Relaxed structures: Sc3InN4

The amount of Ca in Sc3InN4 was varied, by putting it in place of one Sc atom (site 3 of 3) in cells of 32 and 16 atoms. In each cell the atoms and the lattice relaxed.

Ca substituting for Sc (site 3 of 3) in Sc3InN4 (P2/c), 8.33% Ca, relaxed in r2SCAN (VASP):
32
Lattice="3.716 0 5.2803 0 6.4574 0 -7.4816 0 5.3152" pbc="T T T"
In -0.471 0.832 1.324
Sc -0.471 4.026 1.324
N 0.424 2.408 2.636
N -2.349 3.986 2.616
N 0.486 5.687 2.575
N -2.436 0.835 2.687
Sc -4.211 0.808 3.982
Sc 1.387 0.823 3.965
Sc -1.424 2.412 3.976
Sc -4.211 4.03 3.982
Ca 1.387 4.048 3.965
In -1.406 5.621 3.973
N -5.987 0.835 5.277
N -0.422 0.836 5.284
N 2.35 2.408 5.293
N -3.292 2.463 5.257
N -6.074 3.986 5.348
N -3.346 5.625 5.307
N -0.551 3.982 5.389
N 2.288 5.687 5.354
In -2.353 0.83 6.622
Sc -5.141 2.429 6.622
Sc 0.434 2.429 6.623
Sc -2.353 4.043 6.622
Sc -5.15 5.655 6.617
Sc 0.443 5.655 6.628
N -4.156 3.982 7.855
N -1.361 5.625 7.937
N -4.285 0.836 7.96
N -1.415 2.463 7.988
Sc -3.283 2.412 9.268
In -3.301 5.621 9.272

Ca substituting for Sc (site 3 of 3) in Sc3InN4 (P2/c), 8.33% Ca, relaxed in PBEsol (VASP):
32
Lattice="3.6893 0 5.2459 0 6.415 0 -7.4269 0 5.2799" pbc="T T T"
In -0.467 0.832 1.316
Sc -0.467 3.998 1.316
N 0.422 2.401 2.626
N -2.333 3.951 2.593
N 0.493 5.645 2.556
N -2.425 0.834 2.669
Sc 1.377 0.82 3.939
Sc -1.414 2.396 3.95
Ca 1.377 4.024 3.939
In -1.394 5.578 3.945
Sc -4.181 0.803 3.956
Sc -4.181 4.002 3.956
N -5.936 0.834 5.242
N -0.411 0.834 5.249
N -3.269 2.455 5.217
N 2.332 2.401 5.251
N -6.029 3.951 5.318
N -3.329 5.583 5.272
N 2.262 5.645 5.321
N -0.544 3.948 5.359
In -2.336 0.829 6.579
Sc -5.103 2.414 6.578
Sc 0.431 2.414 6.579
Sc -2.336 4.016 6.579
Sc -5.113 5.618 6.573
Sc 0.441 5.618 6.584
N -4.128 3.948 7.798
N -4.261 0.834 7.908
N -1.403 2.455 7.941
N -1.343 5.583 7.885
Sc -3.258 2.396 9.207
In -3.278 5.578 9.212

Ca substituting for Sc (site 3 of 3) in Sc3InN4 (P2/c), 16.7% Ca, relaxed in r2SCAN (VASP):
16
Lattice="-5.6347 0 0.0321 1.9086 0 -5.3323 0 -6.4808 0" pbc="T T T"
N 0.529 -4.074 -5.319
N 0.47 -0.767 -5.259
N -2.386 -2.485 -5.212
In 1.431 -5.648 -3.999
Sc -1.386 -4.044 -3.983
Sc 1.431 -2.434 -3.999
Sc -1.386 -0.8 -3.983
N -0.386 -2.485 -2.754
N -3.242 -0.767 -2.708
N -0.551 -5.642 -2.625
N -3.301 -4.074 -2.648
Sc -2.34 -5.657 -1.317
Sc 0.477 -4.068 -1.333
Ca -2.34 -2.417 -1.317
In 0.477 -0.842 -1.333
N -4.13 -5.642 -0.009

Ca substituting for Sc (site 3 of 3) in Sc3InN4 (P2/c), 16.7% Ca, relaxed in PBEsol (VASP):
16
Lattice="-5.5925 0 0.0308 1.8933 0 -5.2972 0 -6.4385 0" pbc="T T T"
N -2.366 -2.478 -5.174
N 0.457 -0.767 -5.223
In 1.42 -5.606 -3.973
Sc -1.376 -4.016 -3.958
Sc 1.42 -2.42 -3.973
Sc -1.376 -0.794 -3.958
N -0.386 -2.478 -2.741
N -3.21 -0.767 -2.692
N -0.554 -5.601 -2.608
N -3.276 -4.039 -2.623
Sc -2.323 -5.618 -1.309
Sc 0.473 -4.042 -1.324
Ca -2.323 -2.4 -1.309
In 0.473 -0.842 -1.324
N -4.091 -5.601 -0.009
N -1.37 -4.039 0.006
